Relaxed structures: Fe3Ni5Zn2

Biaxial strain was applied to Fe3Ni5Zn2 in the (001) plane. Positive strain is tensile. The atoms and the rest of the lattice relaxed, so that the only stress is the imposed one.

Fe3Ni5Zn2 (P4/mmm), -1.5% biaxial strain in the (001) plane, spin-polarized, relaxed in PBE (VASP):
{"group": "P4/mmm", "cell": {"a": 2.541, "c": 17.777}, "sites": [["Fe", "1a", 0, 0, 0], ["Fe", "2g", 0, 0, 0.4007], ["Ni", "1d", 0.5, 0.5, 0.5], ["Ni", "2h", 0.5, 0.5, 0.0976], ["Ni", "2h", 0.5, 0.5, 0.3028], ["Zn", "2g", 0, 0, 0.2002]]}

Fe3Ni5Zn2 (P4/mmm), -0.75% biaxial strain in the (001) plane, spin-polarized, relaxed in PBE (VASP):
{"group": "P4/mmm", "cell": {"a": 2.561, "c": 17.624}, "sites": [["Fe", "1a", 0, 0, 0], ["Fe", "2g", 0, 0, 0.4006], ["Ni", "1d", 0.5, 0.5, 0.5], ["Ni", "2h", 0.5, 0.5, 0.0975], ["Ni", "2h", 0.5, 0.5, 0.3027], ["Zn", "2g", 0, 0, 0.2001]]}

Fe3Ni5Zn2 (P4/mmm), +0.75% biaxial strain in the (001) plane, spin-polarized, relaxed in PBE (VASP):
{"group": "P4/mmm", "cell": {"a": 2.599, "c": 17.311}, "sites": [["Fe", "1a", 0, 0, 0], ["Fe", "2g", 0, 0, 0.4004], ["Ni", "1d", 0.5, 0.5, 0.5], ["Ni", "2h", 0.5, 0.5, 0.0975], ["Ni", "2h", 0.5, 0.5, 0.3025], ["Zn", "2g", 0, 0, 0.2001]]}

Fe3Ni5Zn2 (P4/mmm), +1.5% biaxial strain in the (001) plane, spin-polarized, relaxed in PBE (VASP):
{"group": "P4/mmm", "cell": {"a": 2.619, "c": 17.157}, "sites": [["Fe", "1a", 0, 0, 0], ["Fe", "2g", 0, 0, 0.4003], ["Ni", "1d", 0.5, 0.5, 0.5], ["Ni", "2h", 0.5, 0.5, 0.0975], ["Ni", "2h", 0.5, 0.5, 0.3024], ["Zn", "2g", 0, 0, 0.2]]}

Fe3Ni5Zn2 (P4/mmm), +1.5% biaxial strain in the (001) plane, other dimensions held, spin-polarized, relaxed in PBE (VASP):
{"group": "P4/mmm", "cell": {"a": 2.619, "c": 17.466}, "sites": [["Fe", "1a", 0, 0, 0], ["Fe", "2g", 0, 0, 0.4006], ["Ni", "1d", 0.5, 0.5, 0.5], ["Ni", "2h", 0.5, 0.5, 0.0972], ["Ni", "2h", 0.5, 0.5, 0.3029], ["Zn", "2g", 0, 0, 0.2001]]}
